Crystal record: Zn4SnGeSi2O12 (R3)

Zn4SnGeSi2O12 was derived from Zn2GeSiO6 (R3; itself made from ZnGeO3 by substitution) by rearranging the Si and Ge atoms into a pattern of space group R-3, then replacing 50% of the Ge by Sn in an ordered pattern.

Method
The geometry is from PBEsol (VASP, 520 eV cutoff) under symmetry constraints. Values from the machine-learned potential MACE-MPA-0 follow a separate relaxation.

Computing times, on virtual CPUs of a shared server
Method | k-points | One run
PBEsol (VASP) | 5×5×5 | 4.8 min on 2 CPUs
MACE-MPA-0 | n/a | under 1 s on 1 CPU
One run is the wall time to compute the 20-atom cell from scratch, at fixed geometry with those k-points, plus any analysis of its bands, orbitals and charges, which differs between methods.

Properties
Property | Method and value
Band gap (eV) | PBEsol gives 2.61
Formation energy (eV/atom) | PBEsol gives −1.910, MACE-MPA-0 gives −1.922
Volume per atom (Å³) | PBEsol gives 9.87, MACE-MPA-0 gives 10.26
Bulk modulus (GPa) | MACE-MPA-0 gives 155

In PBEsol the gap is nearly direct in this ordered cell; the valence edge is mainly O p; the conduction edge is mainly O s and Zn s.

Stability
At 0 K, MACE-MPA-0 finds no imaginary vibration in a supercell of 80 atoms. Its PBEsol energy of mixing from Zn2GeSiO6 and Zn2SnSiO6 in the R-3 structure is +3 meV/atom.

Structure
The crystal is trigonal (R3). Its primitive cell in extended XYZ format, in Å:
20
Lattice="-4.9584 0 0 2.4792 -4.2941 0 0 2.8628 9.2713" pbc="T T T"
O -1.039 1.425 8.08
O -3.453 0.163 3.298
O -3.205 0.188 8.08
O -0.611 -1.385 3.298
O -0.714 -1.612 8.08
O 1.585 -3.072 3.298
O 0.915 -1.57 5.806
O -1.507 -3.033 1.338
O -4.056 1.577 5.806
O -1.579 0.212 1.338
O -1.817 -0.007 5.806
O 0.606 -1.473 1.338
Si 0 -2.863 2.428
Si 0 0 2.222
Sn -2.479 -1.431 7.157
Zn 0 0 8.927
Zn -2.479 -1.431 4.067
Zn 0 0 5.057
Zn -2.479 -1.431 0.514
Ge -2.479 1.431 6.773